Relaxed structures: Te

The amount of Sb in Te was varied, by putting it in place of one Te atom in cells of 27, 18 and 9 atoms. In each cell the atoms and the lattice relaxed.

Te (P3221), relaxed in PBEsol+D3 (GPAW):
{"group": "P3_221", "cell": {"a": 4.266, "c": 5.9}, "sites": [["Te", "3a", 0, 0.2887, "1/3"]]}

Sb substituting for Te in Te (P3221), 3.7% Sb, relaxed in PBE+D3(BJ) (Quantum ESPRESSO) (doubtful):
27
Lattice="6.4516 3.7248 -5.9406 6.5451 -3.7425 6.0377 -0.0315 -7.5394 -6.0377" pbc="T T T"
Sb 5.745 -2.613 -9.976
Te 7.622 -3.745 -8.016
Te 5.852 -4.79 -6.029
Te 3.694 -1.107 -5.986
Te 10.18 -4.811 -5.943
Te 8.017 -1.078 -5.914
Te 1.409 -4.888 -5.776
Te 3.759 -6.528 -3.983
Te 8.069 -6.545 -4.045
Te 5.9 -2.79 -3.982
Te 3.709 0.964 -3.992
Te 1.568 -2.777 -3.93
Te 10.211 -2.755 -3.939
Te 8.044 0.998 -3.939
Te 9.977 -7.463 -2.199
Te 5.559 -7.551 -1.989
Te 3.381 -3.784 -1.959
Te 7.699 -3.801 -1.967
Te 5.5 0.003 -1.98
Te 9.856 -0.016 -1.963
Te 12.007 -3.755 -1.935
Te 5.922 -4.827 0.03
Te 8.066 -1.079 0.022
Te 3.726 -1.021 0.043
Te 12.363 -1.007 0.138
Te 5.946 -2.764 2.045
Te 7.702 -3.722 4.092

Sb substituting for Te in Te (P3221), 3.7% Sb, relaxed in PBE+D3 (CP2K):
27
Lattice="6.6426 3.8351 -5.9242 6.74 -3.8443 6.028 -0.0407 -7.7592 -6.028" pbc="T T T"
Sb 5.93 -2.726 -9.954
Te 7.826 -3.858 -7.997
Te 6.032 -4.898 -6.01
Te 3.811 -1.118 -5.967
Te 10.494 -4.932 -5.925
Te 8.265 -1.081 -5.896
Te 1.437 -5.032 -5.757
Te 3.878 -6.729 -3.977
Te 8.337 -6.747 -4.028
Te 6.077 -2.873 -3.969
Te 3.822 0.975 -3.979
Te 1.608 -2.897 -3.928
Te 10.525 -2.854 -3.926
Te 8.29 1.017 -3.926
Te 10.272 -7.666 -2.2
Te 5.696 -7.766 -1.989
Te 7.892 -3.894 -1.962
Te 5.638 0.008 -1.97
Te 10.119 -0.01 -1.957
Te 3.452 -3.89 -1.95
Te 12.34 -3.867 -1.928
Te 6.099 -4.928 0.033
Te 8.316 -1.081 0.021
Te 3.847 -1.026 0.042
Te 12.744 -1.019 0.144
Te 6.123 -2.847 2.041
Te 7.899 -3.82 4.082

Sb substituting for Te in Te (P3221), 5.56% Sb, relaxed in PBE+D3(BJ) (Quantum ESPRESSO) (doubtful):
18
Lattice="-6.6385 3.7714 -0.0395 -6.6916 -3.8634 -0.0791 0.1086 0.0627 11.2539" pbc="T T T"
Te -5.221 -1.217 0.043
Te -7.334 2.692 -0.006
Sb -7.372 -2.643 1.797
Te -9.518 1.073 1.797
Te -5.073 1.102 1.836
Te -12.012 -0.009 3.6
Te -2.991 0.07 3.629
Te -7.517 -0.02 3.686
Te -9.47 -1.198 5.547
Te -5.082 -1.182 5.612
Te -7.257 2.675 5.572
Te -7.275 -2.686 7.424
Te -9.439 1.063 7.424
Te -4.98 1.066 7.463
Te -11.927 -0.021 9.275
Te -7.466 -0.04 9.3
Te -2.982 0.031 9.314
Te -9.462 -1.144 11.161

Sb substituting for Te in Te (P3221), 5.56% Sb, relaxed in PBE+D3 (CP2K):
18
Lattice="-6.756 3.8544 -0.037 -6.796 -3.9237 -0.0739 0.1033 0.0597 11.3054" pbc="T T T"
Te -9.722 -1.201 -0.086
Te -5.306 -1.223 0.049
Te -7.456 2.762 -0.006
Sb -7.48 -2.699 1.81
Te -9.674 1.102 1.81
Te -5.151 1.115 1.847
Te -12.222 0.01 3.626
Te -3.049 0.08 3.645
Te -7.656 -0.008 3.707
Te -9.619 -1.193 5.581
Te -5.171 -1.187 5.646
Te -7.381 2.75 5.599
Te -7.392 -2.733 7.463
Te -9.6 1.092 7.463
Te -5.063 1.081 7.5
Te -12.145 0 9.327
Te -7.611 -0.034 9.345
Te -3.045 0.041 9.354

Sb substituting for Te in Te (P3221), 11.1% Sb, relaxed in PBE+D3(BJ) (Quantum ESPRESSO) (doubtful):
9
Lattice="4.3662 0.0276 5.9486 -1.9025 3.6523 5.7488 -2.0496 -3.8566 5.8286" pbc="T T T"
Sb -0.632 1.199 1.918
Te 1.426 0.025 3.868
Te -0.556 -1.33 5.917
Te -0.491 1.135 7.756
Te -2.671 -0.161 9.601
Te 1.604 -0.04 9.675
Te -0.385 -1.396 11.735
Te 1.815 2.447 11.778
Te -0.356 1.067 13.606

Sb substituting for Te in Te (P3221), 11.1% Sb, relaxed in PBEsol+D3 (GPAW):
9
Lattice="4.3143 0.0266 5.8833 -1.8958 3.6232 5.6969 -2.0399 -3.8245 5.7759" pbc="T T T"
Te 1.417 0.025 3.835
Te -0.568 -1.321 5.855
Te -0.505 1.133 7.686
Sb 3.681 1.222 7.783
Te -2.652 -0.163 9.516
Te 1.581 -0.044 9.591
Te -0.408 -1.392 11.619
Te 1.767 2.421 11.651
Te -0.38 1.07 13.47

Sb substituting for Te in Te (P3221), 11.1% Sb, relaxed in PBE+D3 (CP2K):
9
Lattice="4.4912 0.0305 5.903 -2.0232 3.7705 5.7546 -2.1086 -3.8624 5.7824" pbc="T T T"
Sb -0.641 1.21 1.928
Te 1.415 0.042 3.829
Te -0.596 -1.26 5.885
Te -0.508 1.175 7.731
Te -2.84 -0.073 9.593
Te 1.593 0.005 9.61
Te -0.429 -1.293 11.651
Te 1.817 2.595 11.733
Te -0.398 1.125 13.554
